Crystal record: Mn2AlNbS6 (R3)

This crystal was derived from Cd2AlNbS6 (R3; itself made from CaSnO3 by substitution) by replacing Cd by Mn.

How was it computed?
PBE: plane-wave DFT (VASP), gave the structure
PET-OMat-S: machine-learned potential, relaxed for itself
LAK: meta-GGA DFT (VASP), at the PBE geometry

Computing times, on virtual CPUs of a shared server
Method | k-points | One run
PBE (VASP) | 6×6×6 | 3.3 min on 6 CPUs
LAK (VASP) | 6×6×6 | 12 min on 6 CPUs
PET-OMat-S | n/a | under 1 s on 1 CPU
One run is the wall time to compute the 10-atom cell from scratch, at fixed geometry with those k-points, plus any analysis of its bands, orbitals and charges, which differs between methods.

An atom moved by 1.2 Å as the cell relaxed, so its bonds may not be those that it was built with. The density of states is a broadened average over interpolated bands, and can be 20% or more from the value at the Fermi level itself. The formation energy's elemental references include antiferromagnetic fcc Mn and the S8 molecule. Bulk Mn2AlNbS6 was computed with parallel spins. At its relaxed geometry under PBE, one antiparallel start ends about 60 meV per magnetic atom higher, and no other order was tried.

What does the calculation predict?
Formation energy (eV/atom): PBE gives −0.768, PET-OMat-S gives −0.774
Spin moment per atom (μB): PBE gives 0.60, LAK gives 0.73
Volume per atom (Å³): PBE gives 18.13, PET-OMat-S gives 18.20
Density of states at E_F (states/eV per atom): PBE gives 0.33, LAK gives 0.55

It has no band gap in PBE, and the states at the Fermi level are mainly Mn d and Nb d.

What is known of its stability?
At 0 K, PET-OMat-S finds almost no stiffness against one strain.

Where are the atoms?
data_Mn2AlNbS6
_symmetry_space_group_name_H-M 'R3'
_symmetry_Int_Tables_number 146
_cell_length_a 5.982
_cell_length_b 5.982
_cell_length_c 17.55
_cell_angle_alpha 90
_cell_angle_beta 90
_cell_angle_gamma 120
loop_
_atom_site_label
_atom_site_fract_x
_atom_site_fract_y
_atom_site_fract_z
Al1 0 0 0.8499
S1 0.0013 0.6546 0.263
S2 0.0057 0.3522 0.1051
Nb1 0 0 0.1829
Mn1 0 0 0.5187
Mn2 0 0 0.3444